Relaxed structures: Cs2AsBr5

In Cs2AsBr5, a fraction x of the Cs atoms was replaced by Rb. Every composition used one cell of 8 atoms with 2 of these sites, and the atoms and the lattice relaxed.

Cs2AsBr5 (I4mm), relaxed in BLYP (our DFT code):
{"group": "I4mm", "cell": {"a": 8.576, "c": 10.308}, "sites": [["As", "2a", 0, 0, 0.7751], ["Br", "2a", 0, 0, 0.0114], ["Br", "8c", 0.2241, 0.2241, 0.7477], ["Cs", "4b", 0, 0.5, 0.0004]]}

Cs2AsBr5 (I4mm), relaxed in SCAN+rVV10 (VASP):
{"group": "I4mm", "cell": {"a": 7.891, "c": 9.822}, "sites": [["As", "2a", 0, 0, 0.7677], ["Br", "2a", 0, 0, 0.01], ["Br", "8c", 0.2376, 0.2376, 0.75], ["Cs", "4b", 0, 0.5, 0.0001]]}

Cs2AsBr5 (I4mm), relaxed in r2SCAN+D3(BJ) (our DFT code):
{"group": "I4mm", "cell": {"a": 7.967, "c": 9.779}, "sites": [["As", "2a", 0, 0, 0.7662], ["Br", "2a", 0, 0, 0.0082], ["Br", "8c", 0.236, 0.236, 0.7506], ["Cs", "4b", 0, 0.5, 0.0007]]}

CsRbAsBr5 (Imm2), relaxed in PBEsol (VASP):
{"group": "Imm2", "cell": {"a": 7.855, "b": 7.894, "c": 9.56}, "sites": [["As", "2a", 0, 0, 0.2336], ["Br", "2a", 0, 0, 0.9852], ["Br", "8e", 0.2373, 0.2366, 0.2506], ["Cs", "2b", 0, 0.5, 0.001], ["Rb", "2b", 0, 0.5, 0.4997]]}

CsRbAsBr5 (Imm2), relaxed in BLYP (our DFT code):
{"group": "Imm2", "cell": {"a": 8.451, "b": 8.493, "c": 10.094}, "sites": [["As", "2a", 0, 0, 0.2263], ["Br", "2a", 0, 0, 0.9858], ["Br", "8e", 0.2271, 0.2267, 0.253], ["Cs", "2b", 0, 0.5, 0.0004], ["Rb", "2b", 0, 0.5, 0.4973]]}

CsRbAsBr5 (Imm2), relaxed in SCAN+rVV10 (VASP):
{"group": "Imm2", "cell": {"a": 7.808, "b": 7.874, "c": 9.595}, "sites": [["As", "2a", 0, 0, 0.2349], ["Br", "2a", 0, 0, 0.9879], ["Br", "8e", 0.2397, 0.2385, 0.2499], ["Cs", "2b", 0, 0.5, 0.0012], ["Rb", "2b", 0, 0.5, 0.4984]]}

CsRbAsBr5 (Imm2), relaxed in r2SCAN+D3(BJ) (our DFT code):
{"group": "Imm2", "cell": {"a": 7.865, "b": 7.93, "c": 9.567}, "sites": [["As", "2a", 0, 0, 0.2357], ["Br", "2a", 0, 0, 0.9892], ["Br", "8e", 0.2386, 0.2373, 0.2494], ["Cs", "2b", 0, 0.5, 0.0004], ["Rb", "2b", 0, 0.5, 0.4992]]}

Rb2AsBr5 (I4mm), relaxed in PBEsol (VASP):
{"group": "I4mm", "cell": {"a": 7.811, "c": 9.337}, "sites": [["As", "2a", 0, 0, 0.7642], ["Br", "2a", 0, 0, 0.0175], ["Br", "8c", 0.2388, 0.2388, 0.7492], ["Rb", "4b", 0, 0.5, 0.4997]]}

Rb2AsBr5 (I4mm), relaxed in BLYP (our DFT code):
{"group": "I4mm", "cell": {"a": 8.36, "c": 9.846}, "sites": [["As", "2a", 0, 0, 0.7719], ["Br", "2a", 0, 0, 0.0175], ["Br", "8c", 0.2299, 0.2299, 0.7466], ["Rb", "4b", 0, 0.5, 0.0011]]}

Rb2AsBr5 (I4mm), relaxed in SCAN+rVV10 (VASP):
{"group": "I4mm", "cell": {"a": 7.778, "c": 9.32}, "sites": [["As", "2a", 0, 0, 0.7622], ["Br", "2a", 0, 0, 0.0152], ["Br", "8c", 0.2409, 0.2409, 0.7498], ["Rb", "4b", 0, 0.5, 0.0006]]}
